ScCdGaAl (Pmmm)

This crystal was built from ScZnGaAl (Pmmm) by replacing Zn by Cd.

r2SCAN: meta-GGA DFT (our DFT code), gave the structure
HSE06: hybrid DFT (our DFT code), relaxed for itself
PBEsol: plane-wave DFT (our DFT code), relaxed for itself
SevenNet-l3i5: machine-learned potential, relaxed for itself

Computing times, on virtual CPUs of a shared Intel Xeon server
Method | k-points | One run
r2SCAN (our DFT code) | 9×9×9 | 64 s on 1 CPU
PBEsol (our DFT code) | 9×9×9 | 30 s on 1 CPU
MS-PBEl (VASP) | 9×9×9 | not given
r2SCAN+SOC (our DFT code) | 9×9×9 | 2.2 min on 1 CPU
HSE06 (our DFT code) | 7×7×7 | 92 s on 2 CPUs
SevenNet-l3i5 | n/a | under 1 s on 1 CPU
One run is the wall time to compute the 4-atom cell from scratch, at fixed geometry with those k-points, plus any analysis of its bands, orbitals and charges, which differs between methods.

HSE06 tends to make a metal's bands too wide and its moments too large, so a GGA is often nearer to measurement. The density of states is a broadened average over interpolated bands, and can be 20% or more from the value at the Fermi level itself.

The crystal is orthorhombic (Pmmm). Its primitive cell in POSCAR format:
ScCdGaAl
1.0
4.1782 0 0
0 4.1272 0
0 0 4.2608
Al Sc Cd Ga
1 1 1 1
Direct
0 0.5 0.5
0 0 0
0.5 0 0.5
0.5 0.5 0

At 0 K, r2SCAN finds no imaginary vibration at the zone centre, though SevenNet-l3i5 finds a vibration that is very soft or unstable.

Property | Method and value
Formation energy (eV/atom) | r2SCAN gives −0.400, HSE06 gives −0.399, PBEsol gives −0.414, SevenNet-l3i5 gives −0.414
Volume per atom (Å³) | r2SCAN gives 18.37, HSE06 gives 18.58, PBEsol gives 17.97, SevenNet-l3i5 gives 18.80
Bulk modulus (GPa) | HSE06 gives 80, PBEsol gives 84, SevenNet-l3i5 gives 73
Density of states at E_F (states/eV per atom) | r2SCAN gives 0.30, HSE06 gives 0.25, PBEsol gives 0.32
Shear modulus (GPa) | HSE06 gives 56, PBEsol gives 56, SevenNet-l3i5 gives 28
Debye temperature from elasticity (K) | HSE06 gives 389, PBEsol gives 389, SevenNet-l3i5 gives 282
Highest phonon at Γ (cm⁻¹) | r2SCAN gives 292, HSE06 gives 286, PBEsol gives 290, SevenNet-l3i5 gives 227

It has no band gap in r2SCAN. It has none in HSE06 either. RPA@r2SCAN in the program VASP has no result, as it didn't converge within the allowed steps.